Au4CoAgSn6 (P3m1)

Au4CoAgSn6 was modelled from Au2CuSn3 (P-6m2; itself made from AuSn by substitution) by replacing 50% of the Cu by Ag in an ordered pattern, then replacing Cu by Co.

How was it computed?
VASP relaxed the cell in PBEsol, with PBE PAW potentials (Co, Ag, Sn_d, Au), a 500 eV cutoff, Gaussian smearing of 0.1 eV. A copy was also relaxed with the machine-learned potential PET-OMat-S.

Computing times, on virtual CPUs of a shared server
Method | k-points | One run
PBEsol (VASP) | 9×9×2 | 2.9 min on 4 CPUs
PET-OMat-S | n/a | under 1 s on 1 CPU
One run is the wall time to compute the 12-atom cell from scratch, at fixed geometry with those k-points, plus any analysis of its bands, orbitals and charges, which differs between methods.

The density of states is a broadened average over interpolated bands, and can be 20% or more from the value at the Fermi level itself. The properties listed below are for a state with no moment on Co.

Where are the atoms?
The crystal is trigonal (P3m1). Its primitive cell in POSCAR format:
Au4CoAgSn6
1.0
0 2.112 -3.6582
0 2.112 3.6582
16.516 0 0
Ag Co Sn Au
1 1 6 4
Direct
0 0 0.0722
0 0 0.9157
0.6667 0.3333 0.1616
0.3333 0.6667 0.9769
0.6667 0.3333 0.5028
0.3333 0.6667 0.3302
0.6667 0.3333 0.8544
0.3333 0.6667 0.6753
0 0 0.4168
0 0 0.2436
0 0 0.7611
0 0 0.5895

What does the calculation predict?
Property | PBEsol | PET-OMat-S
Formation energy (eV/atom) | −0.156 | −0.130
Volume per atom (Å³) | 21.27 | 22.60
Bulk modulus (GPa) | n/a | 69
Density of states within 0.4 eV of E_F (states/eV per atom) | 0.44 | n/a

It has no band gap in PBEsol.

What is known of its stability?
At 0 K, PET-OMat-S finds no imaginary vibration in a supercell of 48 atoms.